Relaxed structures: Si2GeSn

Biaxial strain was applied to Si2GeSn in the (0001) plane. Positive strain is tensile. The atoms and the rest of the lattice relaxed, so that the only stress is the imposed one.

Si2GeSn (R3m), -1.2% biaxial strain in the (0001) plane, relaxed in PBEsol (VASP):
{"group": "R3m", "cell": {"a": 4.014, "c": 20.222}, "sites": [["Ge", "3a", 0, 0, 0.8829], ["Si", "3a", 0, 0, 0.0008], ["Si", "3a", 0, 0, 0.3691], ["Sn", "3a", 0, 0, 0.4972]]}

Si2GeSn (R3m), -2.4% biaxial strain in the (0001) plane, relaxed in PBEsol (VASP):
{"group": "R3m", "cell": {"a": 3.966, "c": 20.365}, "sites": [["Ge", "3a", 0, 0, 0.1163], ["Si", "3a", 0, 0, 0.6307], ["Si", "3a", 0, 0, 0.9994], ["Sn", "3a", 0, 0, 0.5036]]}

Si2GeSn (R3m), -3.6% biaxial strain in the (0001) plane, relaxed in PBEsol (VASP):
{"group": "R3m", "cell": {"a": 3.917, "c": 20.541}, "sites": [["Ge", "3a", 0, 0, 0.8846], ["Si", "3a", 0, 0, 0.0004], ["Si", "3a", 0, 0, 0.3696], ["Sn", "3a", 0, 0, 0.4954]]}

Si2GeSn (R3m), -3.6% biaxial strain in the (0001) plane, other dimensions held, relaxed in PBEsol (VASP):
{"group": "R3m", "cell": {"a": 3.917, "c": 20.103}, "sites": [["Ge", "3a", 0, 0, 0.884], ["Si", "3a", 0, 0, 0.0009], ["Si", "3a", 0, 0, 0.3692], ["Sn", "3a", 0, 0, 0.4959]]}
